Relaxed structures: NaYbS2

Films of NaYbS2 with (11-20) faces were cut to different thicknesses. Each has the bulk's composition, and bare surfaces. The in-plane lattice was held at the bulk's, and all atoms relaxed.

The (11-20) surface of NaYbS2 (R-3m), 3.9 Å film, relaxed in r2SCAN (VASP):
8
Lattice="6.9612 -0.0129 0 -2.1652 6.3857 0 0 0 14.9318" pbc="T T F"
S 1.421 1.398 6.381
S 3.375 4.975 6.381
Na -1.083 3.193 6.631
Yb 3.481 -0.006 7.08
Yb 2.398 3.186 7.852
Na 0 0 8.301
S 4.458 1.782 8.551
S 0.338 4.591 8.551

The (11-20) surface of NaYbS2 (R-3m), 3.9 Å film, relaxed in PBEsol (VASP):
8
Lattice="6.9464 0 0 -2.1489 6.3374 0 0 0 14.9318" pbc="T T F"
S 1.421 1.402 6.38
S 3.376 4.936 6.38
Na -1.074 3.169 6.643
Yb 3.473 0 7.07
Yb 2.399 3.169 7.862
Na 0 0 8.289
S 4.451 1.767 8.552
S 0.347 4.57 8.552

The (11-20) surface of NaYbS2 (R-3m), 5.8 Å film, relaxed in r2SCAN (VASP):
12
Lattice="6.9612 -0.0129 0 -2.1652 6.3857 0 0 0 16.8635" pbc="T T F"
S 1.488 1.554 6.455
Na -1.083 3.193 6.494
S 3.308 4.818 6.455
Yb 3.481 -0.006 6.712
Na 0 0 8.432
S 4.595 1.586 8.432
Yb 2.398 3.186 8.432
S 0.201 4.787 8.432
Yb 3.481 -0.006 10.152
S 1.488 1.554 10.408
Na -1.083 3.193 10.37
S 3.308 4.818 10.408

The (11-20) surface of NaYbS2 (R-3m), 5.8 Å film, relaxed in PBEsol (VASP):
12
Lattice="6.9464 0 0 -2.1489 6.3374 0 0 0 16.8635" pbc="T T F"
S 1.489 1.558 6.464
Na -1.074 3.169 6.477
S 3.308 4.779 6.464
Yb 3.473 0 6.72
Na 0 0 8.432
S 4.58 1.577 8.432
Yb 2.399 3.169 8.432
S 0.217 4.76 8.432
Yb 3.473 0 10.144
S 1.489 1.558 10.399
Na -1.074 3.169 10.387
S 3.308 4.779 10.399

The (11-20) surface of NaYbS2 (R-3m), 7.7 Å film, relaxed in r2SCAN (VASP):
16
Lattice="6.9612 -0.0129 0 -2.1652 6.3857 0 0 0 18.7953" pbc="T T F"
S 1.475 1.531 6.398
S 3.321 4.841 6.398
Na -1.083 3.193 6.581
Yb 3.481 -0.006 6.842
Na 0 0 8.234
Yb 2.398 3.186 8.178
S 4.553 1.585 8.491
S 0.243 4.787 8.491
S 1.325 1.595 10.304
S 3.471 4.778 10.304
Yb 3.481 -0.006 10.617
Na -1.083 3.193 10.562
Yb 2.398 3.186 11.954
Na 0 0 12.215
S 4.403 1.649 12.398
S 0.393 4.724 12.398

The (11-20) surface of NaYbS2 (R-3m), 7.7 Å film, relaxed in PBEsol (VASP):
16
Lattice="6.9464 0 0 -2.1489 6.3374 0 0 0 18.7953" pbc="T T F"
S 1.478 1.531 6.415
S 3.32 4.806 6.415
Na -1.074 3.169 6.595
Yb 3.473 0 6.858
Na 0 0 8.237
Yb 2.399 3.169 8.196
S 4.54 1.575 8.509
S 0.257 4.763 8.509
S 1.332 1.594 10.286
S 3.466 4.743 10.286
Yb 3.473 0 10.599
Na -1.074 3.169 10.558
Yb 2.399 3.169 11.937
Na 0 0 12.2
S 4.394 1.637 12.381
S 0.403 4.7 12.381
